Tetragonal SrBaZnN2 from first principles

SrBaZnN2 was derived from SrCaZnN2 (I4mm) by replacing Ca by Ba.

VASP relaxed the cell in HSE06, with PBE PAW potentials (N, Zn, Sr_sv, Ba_sv_GW), a 520 eV cutoff, Gaussian smearing of 0.1 eV, 25% exact exchange screened at 0.2 1/Å, and energies, forces and stresses corrected to twice the k-points along each axis by r2SCAN's change. A copy was also relaxed with r2SCAN (VASP) and the machine-learned potential SevenNet-l3i5.

Computing times, on virtual CPUs of a shared Intel Xeon server
Method | k-points | One run
HSE06 (VASP) | 4×4×4 | not given
r2SCAN (VASP) | 7×7×7 | not given
MS1 (VASP) | 7×7×7 | not given
GLLB-SC (GPAW) | 7×7×7 | 2.6 min on 2 CPUs
N12-SX (VASP) | 4×4×4 | not given
SevenNet-l3i5 | n/a | under 1 s on 1 CPU
One run is the wall time to compute the 5-atom cell from scratch, at fixed geometry with those k-points, plus any analysis of its bands, orbitals and charges, which differs between methods. Semilocal runs correct the energies, forces and stresses of HSE06 (VASP) for a coarse k-mesh, and a single run's time leaves them out.

The HSE06 k-mesh is coarse, which can put its gap about 0.05 eV off.

Band gap (eV): HSE06 gives 1.58, r2SCAN gives 0.96
Formation energy (eV/atom): HSE06 gives −0.476, r2SCAN gives −0.665, SevenNet-l3i5 gives −0.513
Volume per atom (Å³): HSE06 gives 20.90, r2SCAN gives 20.92, SevenNet-l3i5 gives 21.47
Bulk modulus (GPa): SevenNet-l3i5 gives 50
Harmonic-mean electron mass (m_e): r2SCAN gives 0.756
Harmonic-mean hole mass (m_e): r2SCAN gives 0.74

In HSE06 the valence edge is mainly N p. In VASP, PBEsol gives a harmonic-mean electron mass of 1.053 m_e (while in Quantum ESPRESSO it gives 0.946 m_e). GLLB-SC in the program GPAW disagrees on the band gap, giving 2.18 eV. PBEsol in the program Quantum ESPRESSO disagrees on the harmonic-mean electron mass, giving 0.946 m_e.

At 0 K, PBEsol in the program Quantum ESPRESSO finds no imaginary vibration at the zone centre.

{"space_group": "I4mm (No. 107)", "abc_angstrom": [4.019, 4.019, 12.942], "angles": [90, 90, 90], "sites": [["N", "2a", 0, 0, 0.4816], ["N", "2a", 0, 0, 0.1985], ["Ba", "2a", 0, 0, 0.6833], ["Zn", "2a", 0, 0, 0.34], ["Sr", "2a", 0, 0, 0.0011]]}